Relaxed structures: CoPt2Ge4

In CoPt2Ge4, every Pt atom was replaced by Ni, Pd or Ir. Each began in the structure of CoPt2Ge4, and the atoms and the lattice relaxed within its symmetry.

CoPt2Ge4 (C2/m), relaxed in PBEsol (GPAW):
{"group": "C2/m", "cell": {"a": 12.017, "b": 3.306, "c": 6.208, "beta": 116.93}, "sites": [["Co", "2a", 0, 0, 0], ["Ge", "4i", 0.0808, 0, 0.4262], ["Ge", "4i", 0.1325, 0.5, 0.9572], ["Pt", "4i", 0.2423, 0.5, 0.6956]]}

CoNi2Ge4 (C2/m), relaxed in PBEsol (GPAW):
{"group": "C2/m", "cell": {"a": 11.854, "b": 3.031, "c": 5.972, "beta": 115.74}, "sites": [["Co", "2a", 0, 0, 0], ["Ge", "4i", 0.0893, 0, 0.4395], ["Ge", "4i", 0.1411, 0.5, 0.9547], ["Ni", "4i", 0.2484, 0.5, 0.6917]]}

CoPd2Ge4 (C2/m), relaxed in PBEsol (GPAW):
{"group": "C2/m", "cell": {"a": 12.139, "b": 3.151, "c": 6.262, "beta": 115.9}, "sites": [["Co", "2a", 0, 0, 0], ["Ge", "4i", 0.079, 0, 0.4209], ["Ge", "4i", 0.1341, 0.5, 0.952], ["Pd", "4i", 0.2436, 0.5, 0.6911]]}

CoIr2Ge4 (C2/m), spin-polarized, relaxed in PBEsol (GPAW):
{"group": "C2/m", "cell": {"a": 12.41, "b": 2.963, "c": 6.278, "beta": 115.07}, "sites": [["Co", "2a", 0, 0, 0], ["Ge", "4i", 0.08, 0, 0.4242], ["Ge", "4i", 0.1391, 0.5, 0.9531], ["Ir", "4i", 0.2431, 0.5, 0.6921]]}

CoNi2Ge4 (C2/m), held on the lattice of CoPt2Ge4, relaxed in r2SCAN (VASP):
{"group": "C2/m", "cell": {"a": 11.992, "b": 3.384, "c": 6.193, "beta": 117.15}, "sites": [["Co", "2a", 0, 0, 0], ["Ge", "4i", 0.0958, 0, 0.4456], ["Ge", "4i", 0.1381, 0.5, 0.9678], ["Ni", "4i", 0.2483, 0.5, 0.706]]}

CoNi2Ge4 (C2/m), held on the lattice of CoPt2Ge4, relaxed in PBEsol (GPAW):
{"group": "C2/m", "cell": {"a": 12.017, "b": 3.306, "c": 6.207, "beta": 116.92}, "sites": [["Co", "2a", 0, 0, 0], ["Ge", "4i", 0.0942, 0, 0.442], ["Ge", "4i", 0.1388, 0.5, 0.9637], ["Ni", "4i", 0.2482, 0.5, 0.7012]]}
